Relaxed structures: PbSbO2Cl

In PbSbO2Cl, one Pb atom in 6 was replaced by Cu, Ga or In. All runs used one cell of 30 atoms, in which the atoms and the lattice relaxed.

PbSbO2Cl (Cmcm), relaxed in PBE:
{"group": "Cmcm", "cell": {"a": 5.69, "b": 12.562, "c": 5.516}, "sites": [["Cl", "4c", 0, 0.2577, 0.25], ["O", "8e", 0.2272, 0, 0], ["Pb", "4c", 0, 0.3829, 0.75], ["Sb", "4c", 0, 0.0783, 0.75]]}

Cu substituting for Pb in PbSbO2Cl (Cmcm), 1 in 6, spin-polarized, relaxed in PBE:
30
Lattice="5.6387 0 -5.4985 -2.8003 -6.3282 -5.4789 -2.8003 6.3282 -5.4789" pbc="T T T"
Sb 0.045 -0.991 -15.072
O 1.375 0.09 -13.811
O -1.201 -0.022 -13.635
Sb 0.029 1.049 -12.342
O 1.259 -0.022 -11.049
O -4.206 -0.028 -10.922
O -1.318 0.09 -10.874
Pb 0.01 -4.79 -9.597
Cl -2.791 -3.147 -9.593
Cl 2.765 -2.895 -9.574
Sb 0.013 -0.991 -9.613
Cu -2.791 0.364 -9.593
Pb 2.848 1.539 -9.609
Cl 0.092 3.434 -9.632
O -1.376 -0.028 -8.264
O 1.219 0.061 -8.261
Cl 0.037 -3.1 -6.909
Pb 2.829 -1.435 -6.863
Sb -0.074 1.026 -6.881
Cl 2.829 2.996 -6.863
Pb 0.002 4.791 -6.929
Sb -2.708 -5.302 -6.826
Pb -2.783 -1.537 -6.778
Cl -2.819 3.229 -6.798
O -1.324 0 -5.515
O 1.252 0.1 -5.482
O 4.439 0.061 -5.465
Sb 0.01 -0.969 -4.114
O 1.343 0 -2.713
O -1.233 0.1 -2.746

Ga substituting for Pb in PbSbO2Cl (Cmcm), 1 in 6, spin-polarized, relaxed in PBE:
30
Lattice="5.6403 0 -5.5076 -2.7961 -6.3065 -5.4827 -2.7961 6.3065 -5.4827" pbc="T T T"
Sb 0.09 -0.99 -15.084
O 1.406 0.099 -13.805
O -1.188 -0.039 -13.661
Sb 0.036 1.034 -12.355
O 1.26 -0.039 -11.048
O -4.181 -0.003 -10.913
O -1.334 0.099 -10.905
Pb 0.018 -4.809 -9.611
Cl 2.755 -2.915 -9.593
Sb -0.018 -0.99 -9.625
Ga -2.784 0.902 -9.601
Pb 2.85 1.497 -9.616
Cl 0.113 3.391 -9.634
O -1.387 -0.003 -8.289
O 1.214 0.027 -8.266
Cl 0.026 -3.113 -6.926
Pb 2.832 -1.465 -6.872
Sb -0.055 1 -6.875
Cl 2.832 2.981 -6.872
Pb 0.015 4.773 -6.91
Sb -2.717 -5.307 -6.844
Pb -2.787 -1.533 -6.81
Cl -2.798 3.194 -6.793
O -1.311 -0.033 -5.526
O 4.45 0.027 -5.478
O 1.264 0.055 -5.483
Sb 0.012 -1.009 -4.118
Cl 0.012 3.15 -4.118
O -1.24 0.055 -2.753
O 1.335 -0.033 -2.711

In substituting for Pb in PbSbO2Cl (Cmcm), 1 in 6, spin-polarized, relaxed in PBE:
30
Lattice="5.6712 0 -5.5058 -2.8327 -6.2642 -5.5028 -2.8327 6.2642 -5.5028" pbc="T T T"
Sb 0.022 -0.98 -15.133
O 1.326 0.046 -13.789
O -1.259 -0.01 -13.734
Sb 0.004 1.014 -12.384
O -4.327 0.012 -10.984
O -1.318 0.046 -10.978
O 1.267 -0.01 -11.033
Pb -0.003 -4.784 -9.627
Cl -2.831 -3.083 -9.631
Cl 2.778 -2.968 -9.627
Sb -0.014 -0.98 -9.634
In -2.831 1.219 -9.631
Pb 2.844 1.48 -9.637
Cl 0.063 3.296 -9.638
O -1.336 0.012 -8.277
O 1.255 0.01 -8.263
Cl 0.001 -3.206 -6.875
Pb 2.837 -1.463 -6.881
Sb -0.026 0.993 -6.879
Cl 2.837 3.014 -6.881
Cl -2.831 3.058 -6.883
Pb 0.002 4.772 -6.91
Pb -2.832 -1.492 -6.848
O -1.305 -0.019 -5.522
O 1.279 0.021 -5.499
O 4.419 0.01 -5.498
Sb 0.001 -1.006 -4.128
O -1.276 0.021 -2.757
O 1.308 -0.019 -2.734
Sb 0.029 0.993 -1.377
